Relaxed structures: SnGeO4

In SnGeO4, every O atom was replaced by S or Se. Each began in the structure of SnGeO4, and the atoms and the lattice relaxed within its symmetry.

SnGeO4 (Cmmm), relaxed in vdW-DF3-opt2 (Quantum ESPRESSO):
{"group": "Cmmm", "cell": {"a": 6.472, "b": 6.589, "c": 3.08}, "sites": [["Ge", "2c", 0, 0.5, 0.5], ["O", "4h", 0.2085, 0, 0.5], ["O", "4i", 0, 0.3173, 0], ["Sn", "2a", 0, 0, 0]]}

SnGeO4 (Cmmm), relaxed in HSEsol (our DFT code):
{"group": "Cmmm", "cell": {"a": 6.377, "b": 6.486, "c": 3.018}, "sites": [["Ge", "2c", 0, 0.5, 0.5], ["O", "4h", 0.2085, 0, 0.5], ["O", "4i", 0, 0.3167, 0], ["Sn", "2a", 0, 0, 0]]}

SnGeS4 (Cmmm), unstable to distortion according to a learned potential, relaxed in PBEsol (our DFT code):
{"group": "Cmmm", "cell": {"a": 8.36, "b": 8.375, "c": 3.657}, "sites": [["Ge", "2c", 0, 0.5, 0.5], ["S", "4h", 0.2026, 0, 0.5], ["S", "4i", 0, 0.3157, 0], ["Sn", "2a", 0, 0, 0]]}

SnGeS4 (Cmmm), unstable to distortion according to a learned potential, relaxed in LDA (VASP):
{"group": "Cmmm", "cell": {"a": 8.276, "b": 8.291, "c": 3.648}, "sites": [["Ge", "2c", 0, 0.5, 0.5], ["S", "4h", 0.2034, 0, 0.5], ["S", "4i", 0, 0.315, 0], ["Sn", "2a", 0, 0, 0]]}

SnGeS4 (Cmmm), unstable to distortion according to a learned potential, relaxed in HSEsol (our DFT code):
{"group": "Cmmm", "cell": {"a": 8.365, "b": 8.398, "c": 3.576}, "sites": [["Ge", "2c", 0, 0.5, 0.5], ["S", "4h", 0.2001, 0, 0.5], ["S", "4i", 0, 0.3177, 0], ["Sn", "2a", 0, 0, 0]]}

SnGeS4 (Cmmm), unstable to distortion according to a learned potential, relaxed in HSE06 (our DFT code):
{"group": "Cmmm", "cell": {"a": 8.518, "b": 8.545, "c": 3.573}, "sites": [["Ge", "2c", 0, 0.5, 0.5], ["S", "4h", 0.198, 0, 0.5], ["S", "4i", 0, 0.3193, 0], ["Sn", "2a", 0, 0, 0]]}

SnGeSe4 (Cmmm), unstable to distortion according to a learned potential, relaxed in PBEsol (our DFT code):
{"group": "Cmmm", "cell": {"a": 8.813, "b": 8.851, "c": 3.894}, "sites": [["Ge", "2c", 0, 0.5, 0.5], ["Se", "4g", 0.1867, 0.5, 0], ["Se", "4j", 0, 0.2036, 0.5], ["Sn", "2a", 0, 0, 0]]}

SnGeSe4 (Cmmm), unstable to distortion according to a learned potential, relaxed in vdW-DF3-opt2 (Quantum ESPRESSO):
{"group": "Cmmm", "cell": {"a": 8.85, "b": 8.896, "c": 3.935}, "sites": [["Ge", "2c", 0, 0.5, 0.5], ["Se", "4g", 0.1873, 0.5, 0], ["Se", "4j", 0, 0.2039, 0.5], ["Sn", "2a", 0, 0, 0]]}

SnGeSe4 (Cmmm), unstable to distortion according to a learned potential, relaxed in LDA (VASP):
{"group": "Cmmm", "cell": {"a": 8.732, "b": 8.768, "c": 3.88}, "sites": [["Ge", "2c", 0, 0.5, 0.5], ["Se", "4g", 0.1874, 0.5, 0], ["Se", "4j", 0, 0.2044, 0.5], ["Sn", "2a", 0, 0, 0]]}

SnGeSe4 (Cmmm), unstable to distortion according to a learned potential, relaxed in r2SCAN+rVV10 (VASP):
{"group": "Cmmm", "cell": {"a": 8.866, "b": 8.895, "c": 3.865}, "sites": [["Ge", "2c", 0, 0.5, 0.5], ["Se", "4g", 0.1862, 0.5, 0], ["Se", "4j", 0, 0.202, 0.5], ["Sn", "2a", 0, 0, 0]]}

SnGeSe4 (Cmmm), unstable to distortion according to a learned potential, relaxed in HSEsol (our DFT code):
{"group": "Cmmm", "cell": {"a": 8.856, "b": 8.856, "c": 3.796}, "sites": [["Ge", "2c", 0, 0.5, 0.5], ["Se", "4g", 0.1846, 0.5, 0], ["Se", "4j", 0, 0.2007, 0.5], ["Sn", "2a", 0, 0, 0]]}

SnGeSe4 (Cmmm), unstable to distortion according to a learned potential, relaxed in HSE06 (our DFT code):
{"group": "Cmmm", "cell": {"a": 9.056, "b": 9.062, "c": 3.781}, "sites": [["Ge", "2c", 0, 0.5, 0.5], ["Se", "4g", 0.1827, 0.5, 0], ["Se", "4j", 0, 0.1981, 0.5], ["Sn", "2a", 0, 0, 0]]}
